Relaxed structures: Sc2InN

In Sc2InN, every N atom was replaced by O or P. Each began in the structure of Sc2InN, and the atoms and the lattice relaxed within its symmetry.

Sc2InN (R-3m), relaxed in GAM (VASP):
{"group": "R-3m", "cell": {"a": 3.279, "c": 22.786}, "sites": [["In", "3a", 0, 0, 0], ["N", "3b", 0, 0, 0.5], ["Sc", "6c", 0, 0, 0.2202]]}

Sc2InO (R-3m), relaxed in r2SCAN (VASP):
{"group": "R-3m", "cell": {"a": 3.284, "c": 21.656}, "sites": [["In", "3a", 0, 0, 0], ["O", "3b", 0, 0, 0.5], ["Sc", "6c", 0, 0, 0.2218]]}

Sc2InO (R-3m), relaxed in PBEsol (VASP):
{"group": "R-3m", "cell": {"a": 3.25, "c": 21.503}, "sites": [["In", "3a", 0, 0, 0], ["O", "3b", 0, 0, 0.5], ["Sc", "6c", 0, 0, 0.2214]]}

Sc2InO (R-3m), relaxed in GAM (VASP):
{"group": "R-3m", "cell": {"a": 3.281, "c": 22.441}, "sites": [["In", "3a", 0, 0, 0], ["O", "3b", 0, 0, 0.5], ["Sc", "6c", 0, 0, 0.2218]]}

Sc2InP (R-3m), relaxed in PBEsol (VASP):
{"group": "R-3m", "cell": {"a": 3.601, "c": 22.683}, "sites": [["In", "3a", 0, 0, 0], ["P", "3b", 0, 0, 0.5], ["Sc", "6c", 0, 0, 0.2321]]}

Sc2InP (R-3m), relaxed in GAM (VASP):
{"group": "R-3m", "cell": {"a": 3.598, "c": 23.677}, "sites": [["In", "3a", 0, 0, 0], ["P", "3b", 0, 0, 0.5], ["Sc", "6c", 0, 0, 0.2292]]}
